Relaxed structures from a DFT study of Si on In's site in ZnInGaO4 (R3m)

They can include metastable forms and reference structures, such as a clean host or a free molecule. Learned potentials proposed many of the starting structures, and made any amorphous part.

A periodic cell (Ga9In8O36SiZn9, charge +1), relaxed in r2SCAN:
63
Lattice="-4.966 -8.6013 0 4.966 -8.6013 0 -1.6553 -4.7785 8.5883" pbc="T T T"
Zn 0 -17.203 0.016
Zn -0.01 -5.73 0.003
O 0.033 -15.234 0.512
O -1.641 -12.419 0.548
O -3.274 -9.58 0.536
O 0.003 -9.574 0.548
O 3.277 -9.615 0.512
O 1.679 -12.439 0.622
O -1.689 -6.677 0.567
O 1.665 -6.697 0.558
O -0.029 -3.801 0.566
O -0.007 -17.197 2.301
Ga 0.009 -15.322 2.509
Ga -1.643 -12.419 2.521
O 0.005 -11.47 2.528
Ga 0.002 -9.569 2.521
Ga -3.342 -9.538 2.513
Ga 3.343 -9.548 2.509
Ga -1.671 -6.692 2.544
Ga 1.667 -6.696 2.538
O 0.001 -5.734 2.526
Ga -0.005 -3.807 2.544
O 1.628 -14.351 2.638
O -1.622 -14.35 2.567
Ga 1.656 -12.423 2.564
O -3.307 -11.444 2.578
O 3.312 -11.435 2.636
O -1.673 -8.615 2.577
O 1.685 -8.621 2.569
O -1.37 -17.986 4.525
O -0.006 -15.625 4.527
O -3.296 -15.299 4.513
O -4.959 -12.416 4.525
O -1.654 -12.425 4.482
O 1.655 -12.422 4.511
O 0.001 -9.558 4.482
O -3.587 -9.396 4.512
O -1.658 -6.701 4.525
Si -0.005 -17.2 5.527
In -1.629 -14.374 5.515
In 1.633 -14.373 5.516
In -0.004 -11.465 5.545
In -3.325 -11.428 5.511
In 3.333 -11.427 5.519
In -1.696 -8.609 5.511
In 1.703 -8.604 5.514
In -0.001 -5.734 5.597
O -1.371 -16.409 6.529
O -4.958 -10.177 6.505
O -3.599 -7.818 6.503
O -3.285 -13.364 6.601
O -0.005 -13.421 6.567
O -1.695 -10.489 6.591
O 1.687 -10.485 6.568
O 0.001 -7.674 6.601
O -1.675 -4.765 6.621
Zn 0.007 -19.062 8.5
Zn -1.602 -16.278 8.543
Zn 1.612 -16.28 8.5
Zn -3.304 -13.376 8.568
Zn 0.001 -13.395 8.552
Zn 1.668 -10.506 8.553
Zn -0.001 -7.655 8.567

A periodic cell (Ga25In24O100SiZn25, charge +1), relaxed in r2SCAN:
175
Lattice="-8.2766 -4.7785 8.5883 0 9.557 8.5883 -8.2766 4.7785 -8.5883" pbc="T T T"
O -8.277 4.779 -6.252
Ga -9.897 3.843 -6.073
Ga -6.654 3.842 -6.068
Ga -8.276 6.65 -6.073
O -9.643 3.993 -4.051
O -6.905 3.987 -4.055
O -8.28 6.355 -4.051
In -9.904 1.972 -3.057
In -6.65 1.971 -3.052
In -5.032 4.774 -3.052
In -6.66 7.592 -3.058
In -13.232 1.917 -3.048
In -3.319 1.916 -3.046
In -11.521 4.775 -3.048
Si -8.28 4.781 -3.041
In -9.895 7.59 -3.048
In -8.276 10.502 -3.048
O -8.277 3.208 -2.064
O -9.641 5.566 -2.057
O -6.916 5.565 -2.064
O -11.545 2.892 -1.997
O -5.007 2.891 -1.994
O -8.277 8.553 -1.997
Zn -8.278 2.922 -0.053
Zn -6.669 5.708 -0.053
Zn -9.929 0.015 0.007
Zn -6.62 0.014 0.006
Zn -11.584 2.868 -0.008
Zn -4.97 2.87 -0.002
Zn -13.231 5.729 0.007
Zn -9.884 5.707 -0.04
Zn -3.322 5.727 0.006
Zn -11.576 8.595 0.007
Zn -8.276 8.598 -0.008
Zn -4.978 8.592 0.007
O -9.909 1.942 0.543
O -6.646 1.94 0.548
O -11.554 4.783 0.547
O -5.002 4.786 0.548
O -9.919 7.615 0.546
O -6.637 7.611 0.543
O -13.248 1.911 0.576
O -3.307 1.909 0.575
O -8.273 4.777 0.613
O -8.279 10.518 0.576
Ga -11.597 -0.952 2.534
Ga -4.953 -0.952 2.535
Ga -8.276 -0.95 2.535
O -9.94 0.009 2.512
O -6.611 0.007 2.517
Ga -13.258 1.903 2.541
Ga -9.931 1.917 2.534
Ga -6.622 1.917 2.536
Ga -3.295 1.903 2.542
O -11.602 2.857 2.52
O -4.95 2.858 2.517
Ga -14.9 4.767 2.536
Ga -11.581 4.776 2.535
Ga -4.971 4.777 2.536
Ga -1.652 4.767 2.535
O -13.24 5.723 2.515
O -9.934 5.736 2.544
O -3.311 5.722 2.516
Ga -13.237 7.643 2.535
Ga -9.926 7.643 2.535
Ga -6.625 7.643 2.534
Ga -3.315 7.643 2.535
O -11.575 8.605 2.515
O -8.275 8.619 2.521
O -4.977 8.604 2.512
Ga -11.578 10.521 2.536
Ga -8.277 10.531 2.541
Ga -4.974 10.52 2.534
O -13.279 -0.014 2.582
O -3.27 -0.014 2.579
O -14.931 2.84 2.597
O -1.623 2.84 2.579
O -8.277 2.863 2.551
Ga -8.276 4.778 2.567
O -6.618 5.737 2.551
O -9.924 11.511 2.596
O -6.627 11.508 2.583
O -11.62 -0.95 4.486
O -8.278 -0.947 4.485
O -4.931 -0.948 4.486
O -13.268 1.895 4.514
O -9.947 1.91 4.497
O -6.607 1.912 4.498
O -3.285 1.897 4.514
O -14.909 4.75 4.487
O -1.645 4.745 4.486
O -11.595 4.768 4.498
O -8.278 4.78 4.513
O -4.959 4.766 4.498
O -13.236 7.642 4.486
O -3.318 7.643 4.485
O -9.926 7.658 4.498
O -6.628 7.66 4.497
O -11.567 10.537 4.487
O -8.275 10.544 4.514
O -4.987 10.538 4.485
In -8.279 -2.869 5.545
In -14.899 8.602 5.547
In -1.655 8.605 5.545
In -9.949 0.005 5.559
In -6.605 0.007 5.555
In -11.597 2.862 5.583
In -8.277 2.864 5.57
In -4.959 2.863 5.584
In -13.248 5.718 5.559
In -9.935 5.736 5.572
In -6.619 5.736 5.57
In -3.309 5.717 5.556
In -11.576 8.615 5.559
In -8.277 8.613 5.583
In -4.978 8.614 5.559
O -9.945 -1.908 6.604
O -6.609 -1.908 6.601
O -11.644 0.936 6.623
O -8.276 0.944 6.627
O -4.91 0.937 6.623
O -13.288 3.784 6.622
O -9.94 3.819 6.633
O -6.616 3.82 6.633
O -3.267 3.784 6.623
O -14.904 6.678 6.604
O -11.598 6.697 6.627
O -8.277 6.699 6.633
O -4.956 6.696 6.627
O -1.652 6.678 6.601
O -13.235 9.569 6.604
O -9.921 9.616 6.623
O -6.633 9.616 6.623
O -3.32 9.567 6.604
Zn -9.931 -1.915 8.567
Zn -6.621 -1.914 8.562
Zn -8.276 0.942 8.598
Zn -9.933 3.821 8.602
Zn -6.619 3.822 8.601
Zn -14.9 6.691 8.567
Zn -11.599 6.697 8.598
Zn -8.276 6.692 8.601
Zn -4.953 6.697 8.598
Zn -1.653 6.692 8.563
Zn -13.245 9.559 8.567
Zn -3.308 9.558 8.567
O -8.274 -2.842 9.127
O -14.875 8.588 9.13
O -1.676 8.587 9.127
O -9.942 -0.018 9.16
O -6.61 -0.021 9.162
O -11.596 2.861 9.155
O -8.276 2.857 9.154
O -4.957 2.862 9.155
O -13.264 5.733 9.16
O -9.94 5.739 9.153
O -6.612 5.739 9.154
O -3.287 5.736 9.162
O -11.597 8.621 9.16
O -8.275 8.612 9.155
O -4.955 8.62 9.16
O -8.275 0.948 11.104
Ga -8.276 2.866 11.118
O -9.934 3.82 11.101
O -6.616 3.82 11.102
Ga -9.932 5.735 11.117
Ga -6.619 5.734 11.118
O -11.593 6.693 11.099
O -8.275 6.694 11.101
O -4.959 6.693 11.104
O -8.278 2.862 13.067
O -9.938 5.738 13.065
O -6.617 5.738 13.067
O -8.276 4.779 15.198
Zn -8.274 4.777 17.167

A periodic cell (Ga9In8O36SiZn9, charge +1), relaxed in HSE06:
63
Lattice="-4.966 -8.6013 0 4.966 -8.6013 0 -1.6553 -4.7785 8.5883" pbc="T T T"
Zn 4.965 -8.601 0.003
Zn -0.013 -5.727 0
O 0.03 -15.24 0.514
O -3.28 -9.575 0.542
O 3.281 -9.609 0.514
O -1.642 -12.421 0.555
O 1.676 -12.437 0.627
O 0.004 -9.571 0.555
O -1.687 -6.675 0.568
O 1.662 -6.695 0.562
O -0.029 -3.803 0.567
O -0.006 -17.199 2.312
Ga 0.008 -15.325 2.508
Ga -1.643 -12.421 2.525
O 0.005 -11.471 2.533
Ga 0.004 -9.569 2.525
Ga -3.341 -9.539 2.514
Ga 3.344 -9.546 2.508
Ga -1.67 -6.693 2.541
Ga 1.669 -6.697 2.538
O 0.002 -5.735 2.54
Ga -0.005 -3.807 2.541
O -1.622 -14.353 2.574
O 1.628 -14.356 2.632
Ga 1.657 -12.425 2.561
O -3.307 -11.446 2.579
O 3.315 -11.434 2.631
O -1.672 -8.614 2.579
O 1.687 -8.621 2.575
O -1.373 -17.988 4.533
O -0.007 -15.621 4.533
O -3.292 -15.302 4.518
O -4.959 -12.412 4.526
O -1.656 -12.427 4.485
O 1.659 -12.426 4.506
O 0.002 -9.555 4.485
O -3.583 -9.4 4.518
O -1.662 -6.702 4.526
Si -0.004 -17.199 5.528
In -1.628 -14.377 5.519
In 1.632 -14.377 5.518
In -0.003 -11.466 5.531
In -3.326 -11.426 5.512
In 3.336 -11.426 5.519
In -1.699 -8.608 5.512
In 1.705 -8.604 5.518
In 0.001 -5.734 5.599
O -1.376 -16.407 6.523
O -4.958 -10.182 6.499
O -3.593 -7.816 6.499
O -3.286 -13.365 6.593
O -0.004 -13.418 6.556
O -1.692 -10.491 6.574
O 1.687 -10.489 6.556
O 0 -7.672 6.593
O -1.675 -4.766 6.601
Zn 0.003 -19.058 8.503
Zn -1.605 -16.277 8.546
Zn 1.607 -16.278 8.503
Zn -3.306 -13.377 8.568
Zn 0.001 -13.394 8.553
Zn 1.668 -10.507 8.553
Zn -0.001 -7.651 8.568

A periodic cell (Ga9In8O36SiZn9, net moment 1 μB), relaxed in HSE06:
63
Lattice="-4.966 -8.6013 0 4.966 -8.6013 0 -1.6553 -4.7785 8.5883" pbc="T T T"
Zn -4.964 -8.606 0.009
Zn -0.008 -5.733 0.008
O 0.037 -15.24 0.514
O -3.272 -9.583 0.537
O 3.281 -9.619 0.515
O -1.638 -12.427 0.557
O 1.683 -12.445 0.627
O 0.008 -9.577 0.557
O -1.69 -6.682 0.571
O 1.67 -6.704 0.563
O -0.026 -3.803 0.57
O -0.004 -17.203 2.304
Ga 0.011 -15.329 2.507
Ga -1.64 -12.425 2.53
O 0.008 -11.476 2.531
Ga 0.006 -9.574 2.531
Ga 3.346 -9.552 2.509
Ga -3.338 -9.543 2.512
Ga -1.668 -6.695 2.547
Ga 1.67 -6.701 2.542
O 0.003 -5.738 2.52
Ga -0.004 -3.813 2.546
O -1.619 -14.355 2.575
Ga 1.659 -12.429 2.567
O -3.304 -11.449 2.582
O 3.313 -11.438 2.643
O -1.671 -8.62 2.582
O 1.688 -8.627 2.578
O 1.627 -14.357 2.652
O -1.361 -17.989 4.529
O -0.005 -15.638 4.529
O -3.293 -15.304 4.517
O -4.955 -12.418 4.527
O -1.648 -12.431 4.49
O 1.655 -12.427 4.513
O 0.004 -9.564 4.49
O -3.585 -9.402 4.512
O -1.654 -6.707 4.529
Si -0.001 -17.205 5.526
In -1.626 -14.383 5.525
In 1.636 -14.38 5.517
In -3.32 -11.434 5.517
In 3.335 -11.435 5.518
In -1.693 -8.614 5.521
In 1.706 -8.608 5.523
In 0.002 -11.471 5.556
In 0.005 -5.737 5.604
O -1.367 -16.419 6.528
O -4.957 -10.178 6.498
O -3.593 -7.823 6.499
O -3.282 -13.371 6.599
O 0 -13.43 6.56
O -1.691 -10.496 6.587
O 1.697 -10.49 6.563
O 0.006 -7.675 6.598
O -1.67 -4.772 6.612
Zn 0.009 -19.065 8.494
Zn -1.602 -16.282 8.548
Zn 1.614 -16.284 8.497
Zn 0.004 -13.399 8.55
Zn -3.3 -13.381 8.57
Zn 1.67 -10.513 8.552
Zn 0.003 -7.66 8.569

A periodic cell (Ga9In8O36SiZn9, charge +1), relaxed in DD-RSH-CAM:
63
Lattice="-4.966 -8.6013 0 4.966 -8.6013 0 -1.6553 -4.7785 8.5883" pbc="T T T"
Zn -0.001 -17.203 0.01
Zn -0.013 -5.727 0.002
O 0.03 -15.24 0.525
O 3.281 -9.609 0.526
O -1.643 -12.422 0.567
O 1.676 -12.437 0.637
O -3.28 -9.575 0.552
O 0.004 -9.57 0.567
O -1.688 -6.676 0.577
O 1.663 -6.695 0.571
O -0.028 -3.802 0.577
O -0.005 -17.199 2.312
Ga 0.007 -15.327 2.51
Ga -1.642 -12.42 2.528
O 0.005 -11.471 2.538
Ga 0.004 -9.57 2.528
Ga -3.342 -9.539 2.515
Ga 3.346 -9.545 2.511
Ga -1.671 -6.692 2.543
Ga 1.67 -6.698 2.54
O 0.003 -5.735 2.54
Ga -0.005 -3.807 2.543
O -1.622 -14.352 2.575
O 1.627 -14.356 2.637
Ga 1.657 -12.424 2.563
O -3.308 -11.446 2.581
O 3.315 -11.433 2.636
O -1.673 -8.614 2.581
O 1.687 -8.621 2.578
O -1.367 -17.984 4.532
O -0.008 -15.626 4.529
O -3.289 -15.303 4.515
O -4.961 -12.41 4.523
O -1.657 -12.427 4.484
O 1.661 -12.428 4.505
O 0.001 -9.554 4.484
O -3.588 -9.398 4.514
O -1.664 -6.701 4.524
Si -0.002 -17.198 5.527
In -1.627 -14.378 5.516
In 1.628 -14.379 5.515
In -0.002 -11.467 5.526
In -3.327 -11.425 5.507
In 3.335 -11.424 5.515
In -1.701 -8.608 5.508
In 1.706 -8.604 5.515
In 0.002 -5.734 5.592
O -1.376 -16.408 6.51
O -0.005 -13.418 6.543
O 1.687 -10.488 6.542
O -4.959 -10.181 6.486
O -3.593 -7.815 6.487
O -3.288 -13.365 6.581
O -1.692 -10.491 6.559
O -0.001 -7.67 6.581
O -1.673 -4.768 6.589
Zn 0.002 -19.055 8.507
Zn 1.605 -16.278 8.508
Zn -1.603 -16.277 8.553
Zn -3.306 -13.378 8.571
Zn 0.001 -13.396 8.554
Zn 1.67 -10.506 8.554
Zn 0.001 -7.65 8.57

A periodic cell (Ga9In8O36SiZn9, net moment 1 μB), relaxed in DD-RSH-CAM:
63
Lattice="-4.966 -8.6013 0 4.966 -8.6013 0 -1.6553 -4.7785 8.5883" pbc="T T T"
Zn -4.963 -8.607 0.011
Zn -0.009 -5.732 0.011
O 0.034 -15.244 0.526
O 3.283 -9.614 0.526
O -1.639 -12.428 0.569
O 1.681 -12.442 0.641
O -3.276 -9.58 0.552
O 0.008 -9.574 0.569
O -1.687 -6.681 0.581
O 1.669 -6.702 0.573
O -0.025 -3.805 0.58
O -0.003 -17.203 2.313
Ga 0.01 -15.333 2.512
Ga -1.64 -12.426 2.534
O 0.007 -11.474 2.532
Ga 0.007 -9.573 2.534
Ga -3.341 -9.542 2.517
Ga 3.349 -9.549 2.512
Ga -1.669 -6.697 2.549
Ga 1.673 -6.703 2.544
O 0.004 -5.739 2.534
Ga -0.003 -3.811 2.548
O -1.618 -14.358 2.571
O 1.627 -14.36 2.638
Ga 1.657 -12.428 2.57
O -3.305 -11.448 2.575
O 3.315 -11.436 2.632
O -1.673 -8.62 2.574
O 1.69 -8.627 2.574
O -1.364 -17.99 4.532
O -0.005 -15.636 4.532
O -3.288 -15.307 4.517
O -4.955 -12.414 4.527
O -1.653 -12.432 4.486
O 1.661 -12.429 4.509
O 0.004 -9.56 4.487
O -3.584 -9.403 4.514
O -1.66 -6.709 4.527
Si -0.001 -17.206 5.525
In -1.624 -14.385 5.52
In 1.635 -14.385 5.514
In 0 -11.472 5.535
In -3.321 -11.43 5.514
In 3.34 -11.43 5.516
In -1.697 -8.615 5.516
In 1.711 -8.608 5.519
In 0.004 -5.739 5.601
O -1.366 -16.417 6.519
O 0.002 -13.429 6.546
O 1.695 -10.494 6.547
O -4.954 -10.178 6.494
O -3.595 -7.825 6.493
O -3.285 -13.373 6.587
O -1.688 -10.497 6.57
O 0.006 -7.675 6.587
O -1.667 -4.773 6.596
Zn 0.006 -19.06 8.507
Zn 1.609 -16.284 8.508
Zn -1.6 -16.282 8.558
Zn -3.303 -13.382 8.572
Zn 0.004 -13.4 8.553
Zn 1.672 -10.511 8.554
Zn 0.004 -7.656 8.572
